Relaxed structures: Cs2NaLiTe2

In Cs2NaLiTe2, every Cs atom was replaced by K or Rb. Each began in the structure of Cs2NaLiTe2, and the atoms and the lattice relaxed within its symmetry.

Cs2NaLiTe2 (P-4m2), relaxed in WC (Quantum ESPRESSO):
{"group": "P-4m2", "cell": {"a": 5.151, "c": 8.343}, "sites": [["Cs", "2g", 0, 0.5, 0.34], ["Li", "1b", 0.5, 0.5, 0], ["Na", "1a", 0, 0, 0], ["Te", "2g", 0, 0.5, 0.8078]]}

K2NaLiTe2 (P-4m2), relaxed in PBEsol (VASP):
{"group": "P-4m2", "cell": {"a": 4.9, "c": 7.967}, "sites": [["K", "2g", 0, 0.5, 0.3426], ["Li", "1b", 0.5, 0.5, 0], ["Na", "1a", 0, 0, 0], ["Te", "2g", 0, 0.5, 0.7845]]}

K2NaLiTe2 (P-4m2), relaxed in WC (Quantum ESPRESSO):
{"group": "P-4m2", "cell": {"a": 4.901, "c": 7.984}, "sites": [["K", "2g", 0, 0.5, 0.343], ["Li", "1b", 0.5, 0.5, 0], ["Na", "1a", 0, 0, 0], ["Te", "2g", 0, 0.5, 0.7841]]}

Rb2NaLiTe2 (P-4m2), relaxed in WC (Quantum ESPRESSO):
{"group": "P-4m2", "cell": {"a": 5.037, "c": 8.129}, "sites": [["Li", "1b", 0.5, 0.5, 0], ["Na", "1a", 0, 0, 0], ["Rb", "2g", 0, 0.5, 0.3399], ["Te", "2g", 0, 0.5, 0.7954]]}

Rb2NaLiTe2 (P-4m2), held on the lattice of Cs2NaLiTe2, relaxed in PBEsol (VASP):
{"group": "P-4m2", "cell": {"a": 5.149, "c": 8.327}, "sites": [["Li", "1b", 0.5, 0.5, 0], ["Na", "1a", 0, 0, 0], ["Rb", "2g", 0, 0.5, 0.3365], ["Te", "2g", 0, 0.5, 0.7993]]}

Rb2NaLiTe2 (P-4m2), held on the lattice of Cs2NaLiTe2, relaxed in WC (Quantum ESPRESSO):
{"group": "P-4m2", "cell": {"a": 5.151, "c": 8.343}, "sites": [["Li", "1b", 0.5, 0.5, 0], ["Na", "1a", 0, 0, 0], ["Rb", "2g", 0, 0.5, 0.3368], ["Te", "2g", 0, 0.5, 0.7989]]}
